Crystal record: BaCdSe2 (P63/mmc)

This crystal was derived from BaCaS2 (P63/mmc) by replacing S by Se, then replacing Ca by Cd.

How was it computed?
We optimised the atoms and lattice with plane-wave HSE06 in our DFT code, keeping the symmetry. For comparison we relaxed it with r2SCAN (our DFT code), the hybrid HSE12+SOC (our DFT code) and the machine-learned potential MACE-MPA-0.

Computing times, on virtual CPUs of a shared AMD EPYC server
Method | k-points | One run
HSE06 (our DFT code) | 7×7×2 | 48 s on 4 CPUs
r2SCAN (our DFT code) | 7×7×2 | 39 s on 1 CPU
SCAN (VASP) | 7×7×2 | not given
HSE12+SOC (our DFT code) | 4×4×1 | 3.1 min on 2 CPUs
MACE-MPA-0 | n/a | under 1 s on 1 CPU
One run is the wall time to compute the 8-atom cell from scratch, at fixed geometry with those k-points, plus any analysis of its bands, orbitals and charges, which differs between methods. Semilocal runs correct the energies, forces and stresses of HSE12+SOC (our DFT code) for a coarse k-mesh, and a single run's time leaves them out.

HSE12 is a refit of the screened hybrid HSE06, with more exact exchange.

What does the calculation predict?
Property | Method and value
Band gap (eV) | HSE06 gives 1.92, r2SCAN gives 1.59, HSE12+SOC gives 2.20
Formation energy (eV/atom) | HSE06 gives −1.368, r2SCAN gives −1.431, MACE-MPA-0 gives −1.190
Volume per atom (Å³) | HSE06 gives 28.78, r2SCAN gives 28.88, HSE12+SOC gives 28.67, MACE-MPA-0 gives 29.76
Bulk modulus (GPa) | HSE12+SOC gives 51, MACE-MPA-0 gives 44
Harmonic-mean electron mass (m_e) | r2SCAN gives 0.184, HSE12+SOC gives 0.182
Harmonic-mean hole mass (m_e) | r2SCAN gives 0.40, HSE12+SOC gives 0.40

In HSE06 the gap is direct. LDA in the program Quantum ESPRESSO disagrees on the band gap, giving 0.80 eV. All-electron WC in the program FLEUR disagrees on the band gap, giving 0.92 eV.

What is known of its stability?
At 0 K, HSE06 finds no imaginary vibration at the zone centre.

Where are the atoms?
{"space_group": "P63/mmc (No. 194)", "abc_angstrom": [4.321, 4.321, 14.236], "angles": [90, 90, 120], "sites": [["Se", "4f", 0.6667, 0.3333, 0.1051], ["Cd", "2a", 0, 0, 0], ["Ba", "2c", 0.3333, 0.6667, 0.25]]}

Ba has 6 Se at 3.24 Å; Cd has 6 Se at 2.91 Å.